Relaxed structures: Rh4Cu

Films of Rh4Cu with (110) faces were cut to different thicknesses. Each has the bulk's composition, and bare surfaces. Indices refer to the conventional cell of the ordered crystal (I4/m). On the cubic axes of the simpler crystal in which Cu and Rh aren't told apart, (110) is of the type {210}. The in-plane lattice was held at the bulk's, and all atoms relaxed.

Rh4Cu (I4/m), relaxed in r2SCAN:
{"group": "I4/m", "cell": {"a": 5.959, "c": 3.76}, "sites": [["Cu", "2a", 0, 0, 0], ["Rh", "8h", 0.102, 0.6997, 0.5]]}

Rh4Cu (I4/m), relaxed in PBEsol:
{"group": "I4/m", "cell": {"a": 5.929, "c": 3.74}, "sites": [["Cu", "2a", 0, 0, 0], ["Rh", "8h", 0.102, 0.6994, 0.5]]}

Rh4Cu (I4/m), relaxed in r2SCAN+SOC:
{"group": "I4/m", "cell": {"a": 5.96, "c": 3.761}, "sites": [["Cu", "2a", 0, 0, 0], ["Rh", "8h", 0.102, 0.6997, 0.5]]}

The (110) surface of Rh4Cu (I4/m), 4.2 Å film, relaxed in r2SCAN:
5
Lattice="3.7603 0 0 -1.8801 4.2135 0 0 0 16.3753" pbc="T T F"
Rh 0 0.776 6.687
Rh 1.88 2.507 7.317
Cu 1.88 0 8.188
Rh 0 1.707 9.058
Rh 1.88 3.438 9.689

The (110) surface of Rh4Cu (I4/m), 4.2 Å film, relaxed in PBEsol:
5
Lattice="3.7404 0 0 -1.8702 4.1923 0 0 0 16.3753" pbc="T T F"
Rh 0 0.772 6.689
Rh 1.87 2.493 7.32
Cu 1.87 0 8.188
Rh 0 1.699 9.056
Rh 1.87 3.42 9.687

The (110) surface of Rh4Cu (I4/m), 4.2 Å film, relaxed in r2SCAN+SOC:
5
Lattice="3.7613 0 0 -1.8806 4.2141 0 0 0 16.3753" pbc="T T F"
Rh 0 0.775 6.685
Rh 1.881 2.505 7.32
Cu 1.881 0 8.188
Rh 0 1.709 9.056
Rh 1.881 3.439 9.691

The (110) surface of Rh4Cu (I4/m), 8.4 Å film, relaxed in r2SCAN:
10
Lattice="3.7603 0 0 -1.8801 4.2135 0 0 0 20.5676" pbc="T T F"
Rh 0 0.69 6.677
Rh 1.88 2.449 7.305
Cu 0 4.129 8.174
Rh 0 1.669 8.999
Rh 1.88 3.365 9.893
Rh 1.88 0.848 10.675
Rh 0 2.544 11.569
Cu 0 0.085 12.394
Rh 1.88 1.765 13.262
Rh 0 3.523 13.891

The (110) surface of Rh4Cu (I4/m), 8.4 Å film, relaxed in PBEsol:
10
Lattice="3.7404 0 0 -1.8702 4.1923 0 0 0 20.5676" pbc="T T F"
Rh 0 0.701 6.689
Rh 1.87 2.443 7.323
Cu 0 4.114 8.181
Rh 0 1.668 9.014
Rh 1.87 3.352 9.894
Rh 1.87 0.84 10.674
Rh 0 2.525 11.553
Cu 0 0.079 12.387
Rh 1.87 1.749 13.245
Rh 0 3.491 13.879

The (110) surface of Rh4Cu (I4/m), 8.4 Å film, relaxed in r2SCAN+SOC:
10
Lattice="3.7613 0 0 -1.8806 4.2141 0 0 0 20.5676" pbc="T T F"
Rh 0 0.692 6.675
Rh 1.881 2.45 7.306
Cu 0 4.13 8.173
Rh 0 1.67 8.999
Rh 1.881 3.366 9.891
Rh 1.881 0.848 10.676
Rh 0 2.544 11.568
Cu 0 0.084 12.395
Rh 1.881 1.764 13.261
Rh 0 3.522 13.893

The (110) surface of Rh4Cu (I4/m), 12.6 Å film, relaxed in r2SCAN:
15
Lattice="3.7603 0 0 -1.8801 4.2135 0 0 0 24.7599" pbc="T T F"
Rh 0 0.695 6.68
Rh 1.88 2.455 7.295
Cu 0 4.125 8.154
Rh 0 1.675 9
Rh 1.88 3.372 9.876
Rh 1.88 0.842 10.664
Rh 0 2.523 11.545
Cu 0 0 12.38
Rh 1.88 1.691 13.215
Rh 0 3.372 14.096
Rh 0 0.842 14.884
Rh 1.88 2.538 15.76
Cu 1.88 0.088 16.606
Rh 0 1.758 17.465
Rh 1.88 3.518 18.08

The (110) surface of Rh4Cu (I4/m), 12.6 Å film, relaxed in PBEsol:
15
Lattice="3.7404 0 0 -1.8702 4.1923 0 0 0 24.7599" pbc="T T F"
Rh 0 0.705 6.703
Rh 1.87 2.451 7.323
Cu 0 4.113 8.175
Rh 0 1.675 9.022
Rh 1.87 3.358 9.889
Rh 1.87 0.84 10.674
Rh 0 2.509 11.547
Cu 0 0 12.38
Rh 1.87 1.683 13.213
Rh 0 3.352 14.086
Rh 0 0.834 14.871
Rh 1.87 2.518 15.738
Cu 1.87 0.079 16.585
Rh 0 1.742 17.437
Rh 1.87 3.488 18.057

The (110) surface of Rh4Cu (I4/m), 12.6 Å film, relaxed in r2SCAN+SOC:
15
Lattice="3.7613 0 0 -1.8806 4.2141 0 0 0 24.7599" pbc="T T F"
Rh 0 0.698 6.678
Rh 1.881 2.457 7.296
Cu 0 4.127 8.153
Rh 0 1.676 8.999
Rh 1.881 3.372 9.874
Rh 1.881 0.841 10.664
Rh 0 2.524 11.546
Cu 0 0 12.38
Rh 1.881 1.69 13.214
Rh 0 3.373 14.095
Rh 0 0.842 14.886
Rh 1.881 2.538 15.76
Cu 1.881 0.087 16.606
Rh 0 1.758 17.464
Rh 1.881 3.516 18.082
